Computed properties of Cd3PbTe4 (Amm2)

This crystal was built from Cd3HgS4 (Amm2; itself made from CdS by substitution) by replacing Hg by Pb, then replacing S by Te.

How was it computed?
VASP relaxed the cell in PBEsol, with PBE PAW potentials (Cd, Te, Pb_d), a 450 eV cutoff, Gaussian smearing of 0.02 eV. That geometry also served for the hybrid HSE06 (PySCF). A copy was also relaxed with the machine-learned potential PET-OMat-S.

Computing times, on virtual CPUs of a shared Intel Xeon server
Method | k-points | One run
PBEsol (VASP) | 6×4×4 | not given
HSE06 (PySCF) | 3×2×2 | 26 min on 1 CPU
PET-OMat-S | n/a | under 1 s on 1 CPU
One run is the wall time to compute the 8-atom cell from scratch, at fixed geometry with those k-points, plus any analysis of its bands, orbitals and charges, which differs between methods.

The HSE06 k-mesh misses a band edge, which was reached by a step of 0.36 eV along the PBEsol bands. Spin-orbit coupling is left out of the properties listed below, though the crystal holds Pb and Te.

What does the calculation predict?
Band gap (eV): PBEsol gives 0.06, HSE06 gives 0.61
Formation energy (eV/atom): PBEsol gives −0.270, PET-OMat-S gives −0.376
Volume per atom (Å³): PBEsol gives 37.10, PET-OMat-S gives 39.42
Highest TO phonon at Γ (cm⁻¹): PBEsol gives 143, PET-OMat-S gives 128

LDA in the program GPAW has no result, as it relaxes the parent to another structure. r2SCAN+rVV10 in the program VASP has no result, as it relaxes the crystal to another structure.

What is known of its stability?
At 0 K, PBEsol finds no imaginary vibration at the zone centre, though PET-OMat-S finds almost no stiffness against one strain.

Where are the atoms?
data_Cd3PbTe4
_symmetry_space_group_name_H-M 'Amm2'
_symmetry_Int_Tables_number 38
_cell_length_a 4.636
_cell_length_b 9.661
_cell_length_c 13.253
_cell_angle_alpha 90
_cell_angle_beta 90
_cell_angle_gamma 90
loop_
_atom_site_label
_atom_site_fract_x
_atom_site_fract_y
_atom_site_fract_z
Te1 0.5 0 0.6302
Te2 0 0.227 0.3686
Te3 0.5 0 0.1391
Cd1 0.5 0.2507 0.2493
Cd2 0 0 0.5035
Pb1 0 0 0.9915